Co2NiAgAl4 (Pmmm)

The starting structure is that of CoNiAl2 (P4/mmm), with 1/2 of the Ni replaced by Ag in one ordered arrangement.

How was it computed?
We optimised the atoms and lattice with plane-wave PBEsol in VASP, keeping the symmetry. We then ran SCAN (VASP) on the result. For comparison we relaxed it with the machine-learned potential MACE-MPA-0.

Computing times, on virtual CPUs of a shared server
Method | k-points | One run
PBEsol (VASP) | 13×6×6 | 2.7 min on 8 CPUs
SCAN (VASP) | 13×6×6 | 18 min on 8 CPUs
MACE-MPA-0 | n/a | under 1 s on 1 CPU
One run is the wall time to compute the 8-atom cell from scratch, at fixed geometry with those k-points, plus any analysis of its bands, orbitals and charges, which differs between methods.

The density of states is a broadened average over interpolated bands, and can be 20% or more from the value at the Fermi level itself. The spins were started parallel, and another order may lie lower.

Where are the atoms?
Orthorhombic, Pmmm (No. 47), with a = 2.877 Å, b = 5.784 Å, c = 6.021 Å
Al 4u (0, 0.263, 0.230)
Co 1f (1/2, 1/2, 0), 1b (1/2, 0, 0)
Ni 1h (1/2, 1/2, 1/2)
Ag 1d (1/2, 0, 1/2)

What does the calculation predict?
Property | Method and value
Formation energy (eV/atom) | PBEsol gives −0.460, MACE-MPA-0 gives −0.439
Bulk modulus (GPa) | MACE-MPA-0 gives 159
Density of states within 0.4 eV of E_F (states/eV per atom) | PBEsol gives 0.47, SCAN gives 0.32

The force field EAM has no result, as it relaxes the crystal to another structure.

What is known of its stability?
At 0 K, MACE-MPA-0 finds no imaginary vibration in a supercell of 16 atoms.